Triclinic Cs4SrCaMg2Bi4 from first principles

This crystal was derived from Cs2SrMgBi2 (P-4m2) by replacing 50% of the Sr by Ca in an ordered pattern, then rearranging the Mg and Sr atoms into a pattern of space group P1.

How was it computed?
We optimised the atoms and lattice with plane-wave r2SCAN in VASP. For comparison we relaxed it with PBEsol (VASP).

Computing times, on virtual CPUs of a shared AMD EPYC server
Method | k-points | One run
r2SCAN (VASP) | 3×3×2 | 4.4 min on 16 CPUs
PBEsol (VASP) | 3×3×2 | 5.5 min on 8 CPUs
HSE06 (VASP) | 2×2×1 | 5.7 min on 16 CPUs
sX-LDA (VASP) | 2×2×1 | 10 min on 16 CPUs
One run is the wall time to compute the 24-atom cell from scratch, at fixed geometry with those k-points, plus any analysis of its bands, orbitals and charges, which differs between methods.

Spin-orbit coupling is left out of the properties listed below, though the crystal holds Bi.

Where are the atoms?
The crystal is triclinic (P1). Its primitive cell in extended XYZ format, in Å:
24
Lattice="5.3504 -0.0006 9.0389 -5.3561 0.0062 9.0422 0.0068 -10.7341 -0.0033" pbc="T T T"
Mg 2.667 -2.619 8.974
Mg -2.63 -8.053 9.099
Mg 2.635 -8.104 9.046
Mg 0.032 -10.708 9.03
Sr -2.637 -2.647 9.033
Sr 5.3 -5.402 9.044
Ca 5.304 -10.69 9.023
Ca 0.064 -5.412 9.049
Cs 0.038 -2.609 12.265
Cs 0.028 -8.086 3.226
Cs 0.021 -8.117 12.253
Cs -0.08 -2.66 3.269
Cs 2.646 -10.682 5.792
Cs -2.69 -5.478 5.803
Cs -2.635 -10.652 5.843
Cs 2.677 -5.38 5.778
Bi 0.005 -8.16 7.433
Bi -0.157 -2.606 16.3
Bi 0.173 -2.588 7.345
Bi -0.016 -8.105 16.336
Bi -2.582 -10.565 10.696
Bi 2.614 -5.378 10.826
Bi 2.561 -0.002 10.655
Bi -2.604 -5.515 10.806

What does the calculation predict?
Band gap (eV): r2SCAN gives 1.09, PBEsol gives 0.74
Formation energy (eV/atom): r2SCAN gives −0.755, PBEsol gives −0.620
Volume per atom (Å³): r2SCAN gives 43.29, PBEsol gives 41.59

In r2SCAN the gap is indirect; the valence edge is mainly Bi p.

What is known of its stability?
At 0 K, the machine-learned potential SevenNet-0 finds no imaginary vibration at the zone centre. In r2SCAN another ordering, of space group Fmm2, lies 2 meV/atom lower.